Relaxed structures: GaPOS3

In GaPOS3, a fraction x of the S atoms was replaced by Se. Every composition used one cell of 6 atoms with 3 of these sites, and the atoms and the lattice relaxed.

GaPOS3 (P1), relaxed in LDA (VASP):
6
Lattice="0.1235 -0.0435 -5.069 -5.4796 0.0032 0.0208 2.6779 4.2323 2.3611" pbc="T T T"
O 0.795 1.078 -3.738
P 0.062 2.01 -2.739
Ga -2.687 4.173 -2.691
S -1.281 1.073 -1.528
S 1.373 2.911 -1.471
S -1.162 3.325 1.148

GaPOSeS2 (P1), relaxed in PBEsol (our DFT code):
6
Lattice="0.1682 -0.0387 -5.2002 -5.7142 0.1026 0.0641 2.7018 4.2877 2.3948" pbc="T T T"
O 0.787 1.105 -3.811
P 0.068 2.04 -2.797
Ga 2.836 4.241 -2.796
S -1.28 1.123 -1.556
S 1.419 2.944 -1.55
Se -1.306 3.454 1.143

GaPOSeS2 (P1), relaxed in LDA (VASP):
6
Lattice="0.1966 -0.0615 -5.0399 -5.5716 0.1045 0.0985 2.6184 4.3168 2.3223" pbc="T T T"
O 0.808 1.098 -3.694
P 0.086 2.041 -2.695
Ga 2.783 4.24 -2.704
S -1.291 1.121 -1.507
S 1.424 2.929 -1.44
Se -1.28 3.497 1.077

GaPOSe2S (P1), relaxed in PBEsol (our DFT code):
6
Lattice="0.1275 -0.0602 -5.2129 -5.8503 0.0033 0.0173 2.8612 4.4123 2.4425" pbc="T T T"
O 0.779 1.106 -3.838
P 0.056 2.041 -2.825
Ga 2.973 4.347 -2.766
S -1.277 1.115 -1.569
Se 1.469 3.023 -1.44
Se -1.256 3.498 1.128

GaPOSe2S (P1), relaxed in LDA (VASP):
6
Lattice="0.1612 -0.0898 -5.0505 -5.7059 0.0098 0.0581 2.7687 4.4477 2.3704" pbc="T T T"
O 0.791 1.095 -3.721
P 0.07 2.039 -2.721
Ga 2.916 4.345 -2.675
S -1.292 1.116 -1.514
Se 1.485 2.994 -1.327
Se -1.229 3.56 1.069

GaPOSe3 (P1), relaxed in PBEsol (our DFT code):
6
Lattice="0.0957 0.0142 -5.4115 -5.8965 -0.0015 -0.0179 2.9024 4.397 2.4929" pbc="T T T"
Ga 0.092 0.016 -5.379
O 0.797 1.18 -4.018
P 0.077 2.102 -2.99
Se -1.369 1.095 -1.645
Se 1.454 3.095 -1.572
Se -1.248 3.469 1.175

GaPOSe3 (P1), relaxed in LDA (VASP):
6
Lattice="0.1192 -0.0157 -5.2624 -5.759 -0.0009 0.0107 2.8225 4.4248 2.4345" pbc="T T T"
O 0.814 1.164 -3.91
P 0.096 2.094 -2.893
Ga -2.814 4.404 -2.78
Se -1.382 1.084 -1.596
Se 1.449 3.083 -1.46
Se -1.224 3.508 1.116
